Relaxed structures from a DFT study of interstitial Ru in As2Se3 (C2/m)

They can include metastable forms and reference structures, such as a clean host or a free molecule. Learned potentials proposed many of the starting structures, and made any amorphous part.

A periodic cell (As20RuSe30, charge +1, net moment 3 μB), relaxed in r2SCAN+rVV10 with forces of up to 0.12 eV/Å left:
51
Lattice="-0.8078 0 9.4708 6.8407 -9.333 0.0162 6.8407 9.333 0.0162" pbc="T T T"
Se 5.05 -1.843 0.188
Se 5.054 1.786 0.239
Se 4.935 -5.501 0.264
Se 5.165 5.53 0.272
Se 11.831 0.041 0.361
As 9.43 3.799 1.131
As 9.441 -0.086 1.219
As 2.679 1.896 1.228
As 9.695 -3.781 1.377
As 2.78 -1.742 1.367
Se 7.289 -3.847 2.592
Se 6.98 -0.27 2.601
Se 7.131 -7.39 2.697
Se 7.052 3.48 2.848
Se 7.17 7.567 2.783
Se 4.223 -3.492 3.063
Se 3.497 0.053 3.148
Se 10.327 -1.863 3.19
Se 3.59 3.718 3.168
Se 10.123 1.79 3.309
Ru 9.42 4.267 3.606
As 8.069 -1.983 4.011
As 7.792 1.555 4.044
As 8.199 -5.632 4.09
As 1.236 0.119 4.068
As 7.886 5.916 4.498
As 4.69 -2 5.151
As 4.703 -5.715 5.273
As 5.009 5.594 5.414
As 11.774 -0.009 5.522
As 4.895 1.85 5.457
Se 2.403 -1.941 6.035
Se 2.615 1.9 6.211
Se 9.33 3.684 6.203
Se 9.541 -3.711 6.328
Se 9.491 -0.059 6.371
Se 5.687 -3.786 6.521
Se 5.753 0.033 6.842
Se 5.863 3.733 6.798
Se 5.819 -7.606 6.936
Se 5.854 7.456 6.859
As 3.321 -3.726 8.114
As 10.22 -1.929 8.138
As 3.403 3.799 8.117
As 3.438 0.066 8.155
As 10.22 1.725 8.192
Se 7.782 1.741 9.103
Se 7.835 5.647 9.148
Se 7.904 -5.559 9.161
Se 7.887 -1.943 9.159
Se 1.007 0 9.262

A periodic cell (As20RuSe30), relaxed in r2SCAN+rVV10 with forces of up to 0.19 eV/Å left:
51
Lattice="-0.8078 0 9.4708 6.8407 -9.333 0.0162 6.8407 9.333 0.0162" pbc="T T T"
Se 4.97 -5.662 0.223
Se 4.976 -1.845 0.191
Se 11.939 0.005 0.217
Se 5.016 5.565 0.283
Se 5.088 1.843 0.388
As 9.421 3.732 1.133
As 9.447 -3.646 1.223
As 2.559 -1.977 1.16
As 9.627 0.043 1.401
As 2.94 2.142 1.359
Ru 1.92 0.183 2.276
Se 7.079 7.473 2.494
Se 7.056 -3.63 2.644
Se 7.279 -0.001 2.702
Se 7.086 3.72 2.694
Se 6.921 -7.388 2.865
Se 3.412 -3.686 3.127
Se 3.41 3.76 3.149
Se 10.375 -1.989 3.163
Se 10.359 1.851 3.173
Se 4.107 -0.175 3.263
As 8.003 5.68 3.94
As 7.965 -5.447 4.042
As 8.17 -1.849 4.093
As 8.15 1.929 4.09
As 1.015 0.369 4.51
As 4.615 1.632 4.988
As 4.694 -1.842 5.211
As 11.739 -0.059 5.424
As 5.028 -5.563 5.468
As 4.989 5.517 5.525
Se 2.385 1.803 5.969
Se 9.554 3.718 6.155
Se 9.538 -3.823 6.29
Se 2.507 -1.859 6.284
Se 9.44 -0.094 6.25
Se 5.697 0.013 6.502
Se 5.766 -7.549 6.846
Se 5.829 7.463 6.844
Se 5.899 -3.869 6.9
Se 5.781 3.724 6.954
As 3.364 -3.831 8.074
As 10.167 -1.81 8.122
As 3.227 -0.158 8.128
As 10.186 1.832 8.119
As 3.58 3.796 8.183
Se 7.792 5.286 8.904
Se 7.836 -1.86 9.14
Se 0.863 -0.113 9.123
Se 7.818 1.73 9.231
Se 7.795 -5.786 9.321

A periodic cell (As20RuSe30), relaxed in r2SCAN+rVV10 with forces of up to 0.16 eV/Å left:
51
Lattice="-0.8078 0 9.4708 6.8407 -9.333 0.0162 6.8407 9.333 0.0162" pbc="T T T"
Se 5.078 5.673 0.192
Se 5.059 -5.681 0.329
Se 5.068 -1.984 0.299
Se 11.77 -0.001 0.41
Se 5.165 1.784 0.624
As 9.583 -3.712 1.236
As 2.723 -1.828 1.156
As 2.754 1.816 1.153
As 9.536 3.719 1.234
As 9.311 0.111 1.505
Se 7.097 4.496 2.401
Se 6.825 -0.433 2.549
Se 7.084 7.739 2.75
Se 7.102 -7.351 2.804
Se 7.252 -3.953 2.851
Se 3.413 -0.109 3.147
Se 3.861 3.6 3.209
Se 10.218 -1.871 3.283
Ru 5.373 1.508 3.268
Se 9.679 1.865 3.251
Se 3.589 -3.641 3.384
As 7.366 2.64 3.898
As 7.944 -1.922 4.12
As 1.176 0.177 4.12
As 8.099 5.925 4.06
As 8.371 -5.742 4.204
As 4.814 -2.099 5.216
As 4.775 -5.726 5.34
As 4.922 5.561 5.316
As 11.613 -0.043 5.43
As 4.995 1.636 5.592
Se 9.554 -3.84 6.323
Se 9.375 0.008 6.313
Se 2.739 1.76 6.289
Se 9.416 3.711 6.338
Se 2.719 -1.861 6.377
Se 5.877 -3.907 6.542
Se 5.932 3.723 6.692
Se 5.81 7.514 6.739
Se 5.731 -7.53 6.836
Se 5.951 -0.159 6.942
As 3.392 -3.875 8.057
As 3.459 3.854 8.069
As 10.172 -1.749 8.214
As 3.656 -0.169 8.194
As 10.228 1.815 8.212
Se 7.93 5.58 8.947
Se 7.984 -5.662 9.09
Se 7.827 -2.033 9.145
Se 1.144 -0.026 9.089
Se 7.792 1.931 9.277

A periodic cell (As20RuSe30, net moment 2 μB), relaxed in r2SCAN+rVV10 with forces of up to 0.17 eV/Å left:
51
Lattice="-0.8078 0 9.4708 6.8407 -9.333 0.0162 6.8407 9.333 0.0162" pbc="T T T"
Se 11.951 -0.016 0.215
Se 4.978 5.565 0.224
Se 4.966 -5.625 0.265
Se 4.937 -1.838 0.259
Se 5.039 1.834 0.306
As 9.393 -3.699 1.171
As 2.63 -2.086 1.22
As 9.435 3.677 1.183
As 2.852 2.075 1.299
As 9.636 -0.001 1.409
Ru 1.955 0.04 2.313
Se 6.968 7.405 2.548
Se 7.089 -3.67 2.683
Se 7.287 0.002 2.675
Se 7.043 3.672 2.658
Se 6.981 -7.444 2.912
Se 3.345 -3.679 3.106
Se 3.453 3.724 3.112
Se 10.382 -1.914 3.167
Se 10.354 1.918 3.172
Se 4.162 -0.132 3.252
As 7.89 5.643 3.938
As 8.051 -5.512 4.078
As 8.181 -1.872 4.087
As 8.126 1.909 4.064
As 1.067 0.229 4.54
As 4.684 1.612 5.014
As 4.671 -1.845 5.188
As 11.754 -0.015 5.427
As 5.062 -5.56 5.531
As 4.986 5.528 5.498
Se 2.438 1.772 5.959
Se 9.512 -3.776 6.225
Se 2.491 -1.861 6.233
Se 9.57 3.758 6.208
Se 9.453 -0.007 6.255
Se 5.732 -0.048 6.5
Se 5.807 7.493 6.826
Se 5.826 -7.523 6.868
Se 5.801 3.784 6.926
Se 5.872 -3.838 6.989
As 3.406 -3.848 8.081
As 10.175 -1.809 8.11
As 10.187 1.81 8.135
As 3.494 3.805 8.145
As 3.212 -0.118 8.158
Se 7.781 5.412 9.012
Se 0.891 -0.057 9.114
Se 7.757 -5.552 9.156
Se 7.829 -1.797 9.162
Se 7.835 1.775 9.179

A periodic cell (As20RuSe30, charge -1, net moment 1 μB), relaxed in r2SCAN+rVV10 with forces of up to 0.10 eV/Å left:
51
Lattice="-0.8078 0 9.4708 6.8407 -9.333 0.0162 6.8407 9.333 0.0162" pbc="T T T"
Se 5.062 -1.944 0.248
Se 4.854 5.518 0.233
Se 4.865 -5.683 0.305
Se 5.115 1.631 0.332
Se 11.701 0.004 0.374
As 2.605 1.926 1.223
As 9.349 3.705 1.221
As 9.366 -3.888 1.288
As 9.392 -0.087 1.359
As 2.721 -1.858 1.461
Se 6.961 3.718 2.706
Se 7.211 7.452 2.663
Se 7.03 -3.766 2.8
Se 6.915 -0.077 2.773
Se 7.186 -7.546 2.853
Se 3.483 -3.858 3.089
Se 10.166 -1.792 3.083
Se 10.108 1.821 3.067
Se 3.472 3.734 3.088
Se 3.56 -0.058 3.302
As 8.094 5.579 3.985
As 8.151 -5.668 4.139
As 7.965 -1.878 4.099
As 7.917 1.848 4.058
As 1.395 -0.01 4.265
As 5.168 5.943 5.253
As 5.044 -5.632 5.425
As 4.757 -1.976 5.353
As 11.662 0.152 5.407
As 4.91 1.855 5.808
Se 9.787 -3.73 6.076
Se 2.476 1.743 6.149
Se 9.586 3.692 6.113
Se 9.402 0.007 6.229
Se 2.536 -1.97 6.257
Se 6.549 4.492 6.662
Se 5.887 7.74 6.719
Se 5.839 -3.783 6.8
Se 5.76 -0.24 6.783
Se 5.818 -7.47 6.88
As 3.272 3.828 7.798
Ru 5.403 2.89 7.901
As 10.022 1.894 8.051
As 3.312 -3.762 8.227
As 3.306 -0.139 8.235
As 10.127 -1.866 8.277
Se 7.661 1.954 8.945
Se 7.791 -1.978 9.055
Se 0.996 -0.053 9.206
Se 7.821 5.711 9.258
Se 7.465 -5.699 9.422

A periodic cell (As20RuSe30, charge -1, net moment 1 μB), relaxed in r2SCAN+rVV10 with forces of up to 0.12 eV/Å left:
51
Lattice="-0.8078 0 9.4708 6.8407 -9.333 0.0162 6.8407 9.333 0.0162" pbc="T T T"
Se 11.795 0.053 0.339
Se 5.104 5.683 0.297
Se 4.837 -5.628 0.418
Se 4.997 -1.882 0.437
Se 5.027 1.844 0.398
As 2.626 1.926 1.029
As 9.515 -3.764 1.11
As 2.66 -1.766 1.331
As 9.489 -0.19 1.323
As 9.358 3.758 1.456
Se 6.908 7.702 2.496
Se 6.969 -7.328 2.755
Se 7.052 -3.818 2.762
Se 6.863 3.924 2.8
Se 7.071 -0.146 2.978
Se 3.231 -3.635 3.157
Se 10.313 -1.912 3.198
Se 3.288 0.017 3.204
Se 3.454 3.639 3.18
Se 10.224 1.936 3.293
As 7.772 5.858 3.938
As 1.046 0.076 3.981
As 8.008 -5.59 4.135
As 8.14 -2.058 4.149
As 8.219 1.467 4.463
As 4.909 4.934 4.732
As 5.117 1.505 5.103
Ru 6.659 3.217 5.267
As 4.625 -5.57 5.398
As 4.89 -1.968 5.508
As 11.686 0.046 5.467
Se 9.845 -3.895 6.212
Se 9.352 -0.074 6.269
Se 2.953 1.877 6.281
Se 2.627 -1.814 6.38
Se 9.225 3.861 6.367
Se 5.625 -7.339 6.771
Se 5.936 -0.199 6.841
Se 5.824 7.664 6.829
Se 5.738 -3.824 6.852
Se 6.11 3.707 7.49
As 3.683 3.595 7.974
As 10.531 -1.99 8.067
As 3.466 0.011 8.109
As 3.258 -3.665 8.302
As 9.988 1.888 8.319
Se 1.057 0.133 8.989
Se 7.813 -5.561 9.073
Se 7.815 -1.928 9.187
Se 7.774 5.729 9.243
Se 7.71 1.767 9.31

A periodic cell (As20RuSe30, charge -2), relaxed in r2SCAN+rVV10 with forces of up to 0.15 eV/Å left:
51
Lattice="-0.8078 0 9.4708 6.8407 -9.333 0.0162 6.8407 9.333 0.0162" pbc="T T T"
Se 5.012 -1.918 0.245
Se 5.078 1.774 0.237
Se 4.951 -5.696 0.352
Se 11.829 0.134 0.385
Se 5.064 5.914 0.642
As 9.459 -3.623 1.277
As 2.534 -1.913 1.324
As 2.826 1.979 1.282
As 9.48 0.045 1.44
As 9.472 3.634 1.384
Se 6.863 -3.592 2.373
Se 6.974 0.011 2.553
Se 6.988 3.668 2.682
Se 7.098 7.396 2.663
Se 7.305 -7.345 3.131
Se 3.389 -3.789 3.237
Se 10.139 1.828 3.188
Se 3.701 3.869 3.182
Se 10.028 -1.844 3.275
Se 3.618 0.035 3.476
As 7.673 -1.975 3.876
As 7.948 5.64 4.022
As 7.761 1.826 4.087
As 8.421 -5.487 4.328
As 1.398 0.194 4.507
As 5.001 1.492 4.925
As 4.641 -5.599 5.388
As 4.765 -2.011 5.425
As 11.559 0.062 5.477
As 5.187 5.861 5.527
Ru 3.588 3.19 5.722
Se 9.721 -3.681 6.289
Se 2.494 -1.967 6.324
Se 9.325 -0.051 6.337
Se 9.253 3.719 6.277
Se 1.912 1.657 6.487
Se 5.7 -0.144 6.698
Se 5.935 3.931 6.737
Se 5.542 -7.405 6.843
Se 5.728 -3.854 6.802
Se 5.958 7.781 6.884
As 3.186 -0.066 8.069
As 9.966 1.874 8.089
As 3.649 3.739 8.132
As 3.367 -3.724 8.318
As 10.37 -1.806 8.444
Se 7.936 -1.907 9.114
Se 8.026 -5.659 9.151
Se 7.679 1.893 9.226
Se 0.965 0.018 9.278
Se 7.802 5.681 9.27

A periodic cell (As20RuSe30, charge -2), relaxed in r2SCAN+rVV10 with forces of up to 0.11 eV/Å left:
51
Lattice="-0.8078 0 9.4708 6.8407 -9.333 0.0162 6.8407 9.333 0.0162" pbc="T T T"
Se 5.132 1.934 0.234
Se 5.149 -5.6 0.295
Se 5.129 -1.825 0.277
Se 11.857 -0.062 0.319
Se 4.434 5.618 0.488
As 8.841 -3.834 1.096
As 2.813 -1.842 1.242
As 9.466 0.043 1.286
As 2.868 1.783 1.375
As 9.649 3.759 1.422
Se 7.135 -7.642 2.608
Se 7.134 0.011 2.706
Se 7.232 3.736 2.696
Se 7.159 7.421 2.738
Se 6.462 -3.991 2.81
Se 3.56 -0.002 3.228
Se 10.38 1.85 3.224
Se 3.93 3.772 3.207
Se 10.382 -1.823 3.349
Ru 8.885 -3.987 3.479
Se 3.508 -3.728 3.464
As 7.351 -5.726 4.149
As 1.279 -0.035 4.058
As 8.145 1.834 4.09
As 8.06 5.583 4.161
As 8.177 -1.765 4.273
As 4.619 2.238 5.049
As 4.754 -5.6 5.436
As 4.944 -1.862 5.432
As 4.885 5.729 5.427
As 11.698 -0.033 5.492
Se 9.375 -3.74 6.145
Se 2.546 1.92 6.237
Se 2.683 -1.847 6.319
Se 9.457 0.095 6.314
Se 9.374 3.736 6.467
Se 5.782 -0.001 6.738
Se 5.732 3.818 6.703
Se 5.849 -3.799 6.775
Se 5.778 -7.472 6.87
Se 5.801 7.503 6.884
As 3.557 0.026 8.021
As 3.447 -3.756 8.18
As 10.252 1.902 8.194
As 3.244 3.698 8.183
As 10.006 -1.785 8.274
Se 7.693 -1.371 8.942
Se 7.764 -5.958 9.096
Se 7.948 5.607 9.213
Se 1.122 -0.037 9.299
Se 7.89 2.003 9.331

A periodic cell (As20RuSe30, charge -3, net moment 1 μB), relaxed in r2SCAN+rVV10 with forces of up to 0.13 eV/Å left:
51
Lattice="-0.8078 0 9.4708 6.8407 -9.333 0.0162 6.8407 9.333 0.0162" pbc="T T T"
Se 5.163 -1.797 0.179
Se 5.056 -5.615 0.439
Se 4.945 1.941 0.436
Se 4.931 5.623 0.436
Se 11.737 -0.015 0.485
As 2.857 -1.816 1.075
As 9.366 -0.017 1.137
As 9.557 3.774 1.228
As 2.587 1.783 1.326
As 9.397 -3.78 1.618
Se 6.924 -3.221 2.565
Se 6.88 -7.734 2.679
Se 6.885 0.191 2.738
Se 6.971 3.906 2.775
Se 7.136 7.31 2.772
Se 10.073 1.917 3.043
Se 3.574 -3.789 3.113
Se 10.212 -1.744 3.216
Se 3.416 0.017 3.186
Se 2.949 3.839 3.367
As 1.17 -0.118 4.016
As 7.861 1.999 4.019
As 7.964 -1.614 4.05
As 8.153 5.569 4.186
Ru 5.676 -4.591 4.256
As 7.568 -6.071 4.395
As 4.55 -6.485 5.179
As 5.275 -2.26 5.255
As 4.97 5.705 5.513
As 4.986 2.005 5.566
As 11.902 0.21 5.66
Se 2.988 -1.945 6.14
Se 9.497 -3.632 6.338
Se 9.609 0.062 6.319
Se 2.716 1.887 6.321
Se 9.437 3.654 6.367
Se 6.147 -3.853 6.705
Se 5.831 3.892 6.924
Se 5.961 7.412 6.901
Se 5.93 0.301 6.952
Se 5.975 -7.524 7.241
As 3.518 -3.764 7.923
As 3.622 0.075 8.03
As 10.123 -1.932 8.158
As 10.322 1.836 8.335
As 3.286 3.818 8.359
Se 8.017 5.691 8.929
Se 7.807 -1.801 8.957
Se 1.054 -0.021 9.121
Se 7.863 1.942 9.11
Se 7.786 -5.566 9.276

A periodic cell (As20RuSe30, charge -4), relaxed in r2SCAN+rVV10 with forces of up to 0.25 eV/Å left:
51
Lattice="-0.8078 0 9.4708 6.8407 -9.333 0.0162 6.8407 9.333 0.0162" pbc="T T T"
Se 11.947 -0.078 0.101
Se 5.073 1.902 0.157
Se 4.901 -5.515 0.324
Se 4.97 -1.938 0.254
Se 5.235 5.531 0.653
As 9.685 -3.729 1.344
As 9.454 -0.121 1.317
As 9.372 3.619 1.273
As 2.596 -1.677 1.514
As 2.553 1.779 1.48
Se 6.879 7.91 2.45
Se 6.844 3.147 2.496
Se 7.05 -7.387 2.609
Se 7.213 -0.123 2.579
Se 7.139 -3.722 3.004
Se 3.571 0.043 2.967
Ru 6.71 5.532 2.971
Se 10.334 1.835 3.12
Se 10.362 -1.802 3.246
Se 3.487 -3.688 3.282
Se 3.462 3.606 3.331
As 8.055 1.685 3.998
As 0.712 0.154 4.131
As 8.219 -2.009 4.356
As 8.215 -5.343 4.515
As 5.091 5.503 4.536
As 8.323 5.578 4.597
As 12.062 0.098 5.175
As 4.676 -5.576 5.295
As 4.63 -1.863 5.345
As 4.853 1.833 5.387
Se 9.112 -3.701 6.063
Se 9.269 3.532 6.217
Se 2.377 -1.675 6.258
Se 2.58 1.919 6.429
Se 9.304 -0.076 6.513
Se 5.877 3.646 6.489
Se 5.827 7.553 6.507
Se 5.819 -7.331 6.681
Se 5.605 -3.707 6.669
Se 5.755 -0.101 6.736
As 10.358 -1.719 7.961
As 10.143 1.734 8.026
As 3.341 0.023 8.169
As 3.375 3.634 8.211
As 3.178 -3.723 8.307
Se 7.924 -5.468 9.176
Se 1.014 0.02 9.19
Se 7.859 1.81 9.15
Se 7.697 5.526 9.248
Se 7.929 -1.99 9.272

A periodic cell (As20RuSe30, charge +2), relaxed in r2SCAN+rVV10 with forces of up to 0.10 eV/Å left:
51
Lattice="-0.8078 0 9.4708 6.8407 -9.333 0.0162 6.8407 9.333 0.0162" pbc="T T T"
Se 4.931 -5.649 0.307
Se 4.939 -1.782 0.3
Se 4.956 5.619 0.322
Se 11.932 0.014 0.411
Se 5.092 1.89 0.387
As 7.36 -3.726 0.518
As 2.624 -1.88 1.317
As 9.453 3.778 1.34
As 9.581 0.125 1.495
As 2.743 1.774 1.485
Ru 9.575 -3.715 1.598
Se 7.085 3.788 2.745
Se 7.092 7.449 2.748
Se 7.193 -7.467 2.895
Se 7.194 0.029 2.903
Se 7.388 -3.731 2.961
Se 3.477 -3.717 3.069
Se 10.343 -1.939 3.194
Se 3.493 -0.063 3.169
Se 10.327 1.966 3.182
Se 3.496 3.841 3.18
As 1.254 -0.066 4.138
As 8.087 1.968 4.149
As 8.115 5.618 4.112
As 8.269 -5.826 4.465
As 8.291 -1.598 4.487
As 4.926 -5.599 5.445
As 4.924 -1.835 5.443
As 11.79 0.041 5.39
As 4.935 1.857 5.378
As 4.839 5.62 5.358
Se 9.469 0.054 6.11
Se 2.624 1.852 6.106
Se 2.659 -1.863 6.247
Se 9.495 -3.713 6.331
Se 9.502 3.762 6.267
Se 5.906 -3.717 6.717
Se 5.885 -7.464 6.817
Se 5.884 0.024 6.816
Se 5.813 3.718 6.795
Se 5.825 7.516 6.783
As 3.249 -3.718 8.058
As 10.38 -1.891 8.194
As 3.543 3.792 8.174
As 3.367 0.055 8.322
As 10.21 1.849 8.35
Se 7.837 5.619 9.101
Se 1.027 0.108 9.223
Se 7.863 1.795 9.241
Se 7.954 -5.598 9.296
Se 7.969 -1.841 9.295

A periodic cell (As20RuSe30, charge +4), relaxed in r2SCAN+rVV10 with forces of up to 0.11 eV/Å left:
51
Lattice="-0.8078 0 9.4708 6.8407 -9.333 0.0162 6.8407 9.333 0.0162" pbc="T T T"
Se 4.928 -5.679 0.33
Se 4.934 -1.749 0.32
Se 4.985 5.616 0.331
Se 11.957 0.028 0.393
Se 5.112 1.877 0.354
As 7.223 -3.733 0.517
As 2.601 -1.907 1.307
As 9.425 3.808 1.324
As 9.631 0.166 1.501
As 2.792 1.732 1.508
Ru 9.618 -3.71 1.61
Se 7.078 3.805 2.711
Se 7.085 7.432 2.721
Se 7.24 -7.531 2.876
Se 7.35 -3.727 2.867
Se 7.236 0.102 2.868
Se 3.461 -3.726 3.053
Se 10.375 -1.932 3.13
Se 3.539 3.843 3.132
Se 3.501 -0.09 3.174
Se 10.332 1.987 3.17
As 1.243 -0.116 4.136
As 8.077 2.016 4.138
As 8.099 5.619 4.104
As 8.313 -5.899 4.444
As 8.321 -1.514 4.456
As 4.941 -5.601 5.449
As 4.944 -1.842 5.443
As 11.804 0.027 5.366
As 4.946 1.865 5.351
As 4.778 5.619 5.387
Se 9.463 0.039 6.081
Se 2.617 1.869 6.077
Se 2.677 -1.888 6.269
Se 9.519 3.774 6.301
Se 9.44 -3.704 6.355
Se 5.94 -3.722 6.729
Se 5.883 -7.481 6.813
Se 5.877 0.037 6.812
Se 5.773 3.765 6.803
Se 5.788 7.466 6.795
As 3.235 -3.717 8.046
As 10.358 -1.889 8.226
As 3.512 3.797 8.196
As 3.368 0.045 8.32
As 10.218 1.865 8.34
Se 7.826 5.624 9.077
Se 1.016 0.143 9.256
Se 7.856 1.762 9.252
Se 7.976 -1.863 9.45
Se 7.959 -5.581 9.464

A periodic cell (As20RuSe30), relaxed in r2SCAN+rVV10 with forces of up to 0.10 eV/Å left:
51
Lattice="-0.8078 0 9.4708 6.8407 -9.333 0.0162 6.8407 9.333 0.0162" pbc="T T T"
Se 5.121 -1.891 0.189
Se 11.895 0.054 0.319
Se 5.069 1.835 0.261
Se 5.112 5.546 0.267
Se 4.881 -5.587 0.46
As 9.387 3.825 1.016
As 2.764 1.839 1.222
As 2.788 -1.75 1.28
As 9.647 -3.78 1.378
As 9.561 -0.06 1.374
Se 7.072 7.583 2.514
Se 7.143 -0.016 2.65
Se 7.118 -7.457 2.725
Se 7.241 -3.715 2.674
Se 6.582 3.864 2.71
Se 10.376 -1.814 3.161
Se 3.481 -0.089 3.155
Se 4.081 -3.855 3.309
Se 3.515 3.721 3.265
Se 10.441 1.738 3.374
Ru 8.999 3.905 3.383
As 8.108 -1.844 4.036
As 1.186 -0.019 3.983
As 7.382 5.644 4.02
As 8.115 -5.609 4.114
As 8.174 1.724 4.207
As 4.683 -2.215 5.063
As 4.979 -5.657 5.32
As 5.014 1.853 5.428
As 4.864 5.64 5.441
As 11.69 0.021 5.575
Se 9.472 3.775 5.948
Se 2.714 1.825 6.192
Se 2.602 -1.959 6.266
Se 9.411 -3.695 6.379
Se 9.426 -0.026 6.464
Se 5.796 -3.792 6.699
Se 5.851 3.796 6.75
Se 5.869 0.106 6.879
Se 5.825 7.434 6.882
Se 5.785 -7.529 6.951
As 3.59 0.006 8.008
As 3.384 -3.626 8.055
As 3.402 3.75 8.131
As 10.18 -1.923 8.191
As 10.232 1.787 8.249
Se 7.827 5.634 9.008
Se 7.909 -5.622 9.216
Se 7.879 -1.916 9.243
Se 1.077 -0.039 9.224
Se 7.788 1.916 9.223

A periodic cell (As20RuSe30, net moment 2 μB), relaxed in r2SCAN+rVV10 with forces of up to 0.17 eV/Å left:
51
Lattice="-0.8078 0 9.4708 6.8407 -9.333 0.0162 6.8407 9.333 0.0162" pbc="T T T"
Se 5.125 -1.892 0.192
Se 5.107 1.837 0.248
Se 11.887 0.05 0.284
Se 5.104 5.572 0.309
Se 4.852 -5.604 0.423
As 9.323 3.786 0.999
As 2.782 1.831 1.221
As 2.857 -1.799 1.31
As 9.515 -0.043 1.33
As 9.655 -3.788 1.382
Se 7.127 7.59 2.561
Se 7.161 -7.455 2.711
Se 7.201 -3.757 2.698
Se 7.161 0.009 2.676
Se 6.611 3.981 2.652
Se 3.952 -3.725 3.198
Se 10.344 -1.845 3.195
Se 3.507 -0.038 3.182
Se 3.537 3.73 3.302
Se 10.45 1.773 3.362
Ru 9.011 3.913 3.398
As 1.227 0.006 4.016
As 8.124 -5.611 4.126
As 8.095 -1.869 4.062
As 7.361 5.674 4.076
As 8.213 1.717 4.238
As 4.709 -2.17 5.096
As 5.012 -5.718 5.411
As 4.975 1.846 5.425
As 4.773 5.615 5.438
As 11.69 0.01 5.545
Se 9.503 3.77 6.035
Se 2.695 1.848 6.241
Se 2.601 -1.944 6.253
Se 9.371 -3.724 6.386
Se 9.437 -0.069 6.421
Se 5.829 -3.775 6.676
Se 5.845 3.801 6.745
Se 5.843 0.038 6.782
Se 5.861 -7.516 6.902
Se 5.797 7.443 6.857
As 3.556 -0.014 8.017
As 3.358 -3.682 8.063
As 3.415 3.723 8.147
As 10.203 -1.909 8.198
As 10.178 1.812 8.236
Se 7.844 5.75 9.013
Se 7.776 1.717 9.095
Se 7.925 -5.619 9.206
Se 1.113 -0.027 9.234
Se 7.886 -1.913 9.26

A periodic cell (As20RuSe30, charge -2), relaxed in r2SCAN+rVV10 with forces of up to 0.21 eV/Å left:
51
Lattice="-0.8078 0 9.4708 6.8407 -9.333 0.0162 6.8407 9.333 0.0162" pbc="T T T"
Se 4.96 -5.562 0.177
Se 11.987 -0.011 0.188
Se 4.968 5.539 0.177
Se 4.867 -1.825 0.428
Se 4.875 1.798 0.423
As 9.384 -3.687 1.118
As 9.377 3.663 1.117
As 2.548 -2.071 1.422
As 9.677 -0.011 1.35
As 2.561 2.04 1.427
Ru 1.912 -0.016 2.539
Se 7.088 -3.654 2.637
Se 7.08 3.626 2.631
Se 6.94 -7.363 2.739
Se 7.323 -0.013 2.656
Se 6.929 7.34 2.73
Se 3.386 -3.754 3.13
Se 10.421 -1.942 3.117
Se 10.416 1.92 3.117
Se 3.403 3.724 3.132
Se 4.19 -0.02 3.232
As 7.961 -5.593 4.048
As 8.21 -1.897 4.035
As 8.204 1.877 4.033
As 7.946 5.571 4.046
As 1.225 -0.015 4.811
As 4.668 -1.769 5.103
As 4.677 1.717 5.095
As 11.934 -0.009 5.425
As 5.096 -5.474 5.5
As 5.084 5.448 5.492
Se 2.393 -1.841 6.002
Se 2.406 1.809 5.999
Se 9.593 -3.749 6.178
Se 9.572 -0.011 6.18
Se 9.601 3.728 6.176
Se 5.718 -0.028 6.493
Se 5.914 3.713 6.84
Se 5.861 -7.49 6.874
Se 5.916 -3.735 6.858
Se 5.856 7.477 6.868
As 10.215 -1.818 8.046
As 3.272 -3.842 8.14
As 10.213 1.789 8.053
As 3.276 3.814 8.142
As 3.196 -0.016 8.481
Se 7.757 -5.304 8.882
Se 7.751 5.268 8.874
Se 7.859 -1.744 9.136
Se 7.857 1.713 9.135
Se 0.854 -0.011 9.326

A periodic cell (As20RuSe30, charge -1, net moment 1 μB), relaxed in r2SCAN+rVV10 with forces of up to 0.13 eV/Å left:
51
Lattice="-0.8078 0 9.4708 6.8407 -9.333 0.0162 6.8407 9.333 0.0162" pbc="T T T"
Se 4.989 -5.566 0.191
Se 11.979 -0.014 0.2
Se 4.992 5.541 0.199
Se 4.856 -1.831 0.404
Se 4.858 1.802 0.408
As 9.414 -3.668 1.147
As 9.412 3.648 1.134
As 9.66 -0.013 1.346
As 2.536 -2.082 1.403
As 2.54 2.053 1.403
Se 7.089 -3.655 2.622
Ru 1.886 -0.013 2.553
Se 7.31 -0.011 2.643
Se 7.09 3.629 2.627
Se 6.955 -7.374 2.686
Se 6.956 7.35 2.696
Se 3.381 -3.751 3.112
Se 10.4 -1.935 3.13
Se 10.402 1.903 3.121
Se 3.377 3.726 3.111
Se 4.187 -0.014 3.183
As 7.951 -5.587 4.038
As 8.183 -1.893 4.031
As 8.189 1.871 4.032
As 7.957 5.558 4.04
As 1.248 -0.015 4.839
As 4.685 -1.724 5.094
As 4.685 1.721 5.101
As 11.975 -0.019 5.448
As 5.06 -5.507 5.491
As 5.045 5.481 5.492
Se 2.415 -1.844 6.007
Se 2.411 1.822 6.01
Se 9.563 -3.756 6.199
Se 9.604 -0.018 6.198
Se 9.573 3.724 6.188
Se 5.719 -0.003 6.515
Se 5.874 -3.734 6.814
Se 5.867 3.696 6.805
Se 5.875 -7.486 6.883
Se 5.876 7.449 6.884
As 3.306 -3.854 8.14
As 10.217 -1.813 8.064
As 10.221 1.779 8.055
As 3.304 3.825 8.151
As 3.189 -0.015 8.462
Se 7.782 -5.328 8.938
Se 7.78 5.29 8.92
Se 7.857 -1.756 9.13
Se 7.86 1.72 9.133
Se 0.839 -0.011 9.338
